Relaxed structures: PdSn4

In PdSn4, one Pd atom in 6 was replaced by Pt or Au. All runs used one cell of 30 atoms, in which the atoms and the lattice relaxed.

PdSn4 (C2/m), relaxed in PBEsol:
{"group": "C2/m", "cell": {"a": 9.155, "b": 9.13, "c": 5.624, "beta": 90.4}, "sites": [["Pd", "4g", 0, 0.2502, 0], ["Sn", "4i", 0.078, 0.5, 0.744], ["Sn", "4i", 0.079, 0, 0.2567], ["Sn", "8j", 0.249, 0.1717, 0.7443]]}

Pt substituting for Pd in PdSn4 (C2/m), 1 in 6, relaxed in PBEsol:
{"group": "C2", "cell": {"a": 14.455, "b": 9.136, "c": 10.779, "beta": 97.57}, "sites": [["Pd", "2a", 0, 0.5, 0], ["Pd", "4c", 0.1667, 0.9998, 0.6676], ["Pd", "4c", 0.1667, 0.5, 0.6667], ["Pt", "2a", 0, 0.0005, 0], ["Sn", "4c", 0.0018, 0.5796, 0.2513], ["Sn", "4c", 0.0025, 0.9217, 0.2516], ["Sn", "4c", 0.0549, 0.2498, 0.6342], ["Sn", "4c", 0.0594, 0.2505, 0.1379], ["Sn", "4c", 0.108, 0.7499, 0.5295], ["Sn", "4c", 0.1119, 0.75, 0.033], ["Sn", "4c", 0.1647, 0.4218, 0.4153], ["Sn", "4c", 0.1647, 0.0789, 0.4159], ["Sn", "4c", 0.1686, 0.4199, 0.9174], ["Sn", "4c", 0.1691, 0.078, 0.9185], ["Sn", "4c", 0.2214, 0.7503, 0.3015], ["Sn", "4c", 0.2253, 0.7496, 0.8045]]}

Au substituting for Pd in PdSn4 (C2/m), 1 in 6, relaxed in PBEsol:
{"group": "C2", "cell": {"a": 14.534, "b": 9.153, "c": 10.797, "beta": 97.57}, "sites": [["Au", "2a", 0, 0, 0], ["Pd", "2a", 0, 0.4991, 0], ["Pd", "4c", 0.1658, 0.5004, 0.6662], ["Pd", "4c", 0.1669, 0.0001, 0.6655], ["Sn", "4c", 0.0019, 0.5794, 0.2519], ["Sn", "4c", 0.002, 0.9214, 0.2586], ["Sn", "4c", 0.055, 0.2502, 0.6334], ["Sn", "4c", 0.0611, 0.2558, 0.1406], ["Sn", "4c", 0.1078, 0.75, 0.5286], ["Sn", "4c", 0.1141, 0.7432, 0.0347], ["Sn", "4c", 0.1646, 0.4221, 0.415], ["Sn", "4c", 0.166, 0.0797, 0.4152], ["Sn", "4c", 0.1677, 0.4193, 0.9166], ["Sn", "4c", 0.173, 0.078, 0.9157], ["Sn", "4c", 0.222, 0.7512, 0.3025], ["Sn", "4c", 0.2249, 0.7497, 0.8038]]}
